Crystal record: LuScAs2O8 (I-4)

This crystal was modelled from LuVO4 (I41/a) by replacing V by As, then replacing 50% of the Lu by Sc in an ordered pattern.

The geometry is from HSE06 (our DFT code, 420 eV cutoff) under symmetry constraints. Values from r2SCAN (our DFT code) and the machine-learned potential MACE-MPA-0 follow a separate relaxation.

Computing times, on virtual CPUs of a shared AMD EPYC server
Method | k-points | One run
HSE06 (our DFT code) | 5×5×5 | 83 s on 2 CPUs
r2SCAN (our DFT code) | 5×5×5 | 52 s on 1 CPU
mBEEF (VASP) | 5×5×5 | not given
MS2 (GPAW) | 5×5×5 | not given
Hartree-Fock (our DFT code) | 3×3×3 | 98 s on 1 CPU
HSE06+BSE (VASP) | 5×5×5 | not given
MACE-MPA-0 | n/a | under 1 s on 1 CPU
One run is the wall time to compute the 12-atom cell from scratch, at fixed geometry with those k-points, plus any analysis of its bands, orbitals and charges, which differs between methods. Semilocal runs correct the energies, forces and stresses of Hartree-Fock (our DFT code) for a coarse k-mesh, and a single run's time leaves them out. The time of a method with +BSE in its name includes its semilocal bands and screening, but not the run whose gap it borrows.

{"space_group": "I-4 (No. 82)", "abc_angstrom": [4.87, 4.87, 10.902], "angles": [90, 90, 90], "sites": [["O", "8g", 0.2453, 0.3482, 0.0812], ["O", "8g", 0.3384, 0.2557, 0.3273], ["As", "2d", 0.5, 0, 0.25], ["As", "2b", 0, 0, 0.5], ["Sc", "2c", 0, 0.5, 0.25], ["Lu", "2a", 0, 0, 0]]}

Lu has 8 O at 2.26 to 2.36 Å; Sc has 8 O at 2.20 to 2.32 Å; As has 4 O at 1.69 to 1.70 Å.

At 0 K, HSE06 finds no imaginary vibration at the zone centre. Its HSE06 energy of mixing from LuAsO4 and ScAsO4 in the I41/a structure is +9 meV/atom.

Property | HSE06 | r2SCAN | MACE-MPA-0
Band gap (eV) | 5.84 | 4.40 | n/a
Formation energy (eV/atom) | −2.395 | −2.516 | −2.454
Volume per atom (Å³) | 10.78 | 10.77 | 11.16
Bulk modulus (GPa) | n/a | n/a | 153
Harmonic-mean electron mass (m_e) | n/a | 1.107 | n/a
Harmonic-mean hole mass (m_e) | n/a | 1.75 | n/a

Hartree-Fock typically makes a semiconductor's gap 5.9 eV too wide. Hartree-Fock in our DFT code disagrees on the band gap, giving 15.94 eV.